Monoclinic ZnHg3TeSe3 from first principles

ZnHg3TeSe3 was built from CdHg3Se4 (I-42m) by replacing 25% of the Se by Te in an ordered pattern, then replacing Cd by Zn.

How was it computed?
The geometry is from r2SCAN (our DFT code, 500 eV cutoff) under symmetry constraints. Single-point runs followed with the hybrid HSE06 (VASP). Values from PBEsol (our DFT code) and the machine-learned potential PET-OMat-S follow a separate relaxation.

Computing times, on virtual CPUs of a shared AMD EPYC server
Method | k-points | One run
r2SCAN (our DFT code) | 6×6×6 | 2.9 min on 1 CPU
PBEsol (our DFT code) | 6×6×6 | 1.7 min on 1 CPU
rSCAN (VASP) | 6×6×6 | not given
TASK (GPAW) | 6×6×6 | not given
r2SCANh (VASP) | 3×3×3 | not given
HSE06 (VASP) | 3×3×3 | not given
PET-OMat-S | n/a | under 1 s on 1 CPU
One run is the wall time to compute the 8-atom cell from scratch, at fixed geometry with those k-points, plus any analysis of its bands, orbitals and charges, which differs between methods.

Spin-orbit coupling is left out of the properties listed below, though the crystal holds Hg and Te.

Where are the atoms?
Monoclinic, Cm (No. 8), with a = 8.732 Å, b = 8.685 Å, c = 7.496 Å, β = 125.1°
Te 2a (0.848, 0, 0.236)
Se 4b (0.382, 0.237, 0.762), 2a (0.382, 0, 0.235)
Zn 2a (0.476, 0, 0.982)
Hg 2a (0.010, 0, 0.005), 4b (0.009, 0.258, 0.509)

Zn has 3 Se at 2.46 and 1 Te at 2.66 Å; Hg has 3 Se at 2.66 to 2.73 and 1 Te at 2.79 to 2.80 Å.

What does the calculation predict?
Property | r2SCAN | HSE06 | PBEsol | PET-OMat-S
Band gap (eV) | 0.00 | 0.36 | 0.00 | n/a
Formation energy (eV/atom) | −0.362 | n/a | −0.284 | −0.290
Volume per atom (Å³) | 29.06 | n/a | 28.37 | 30.30
Bulk modulus (GPa) | n/a | n/a | 51 | 42
Shear modulus (GPa) | n/a | n/a | 17 | 16
Debye temperature from elasticity (K) | n/a | n/a | 163 | 162

It has no band gap in r2SCAN.

What is known of its stability?
At 0 K, r2SCAN finds no imaginary vibration at the zone centre.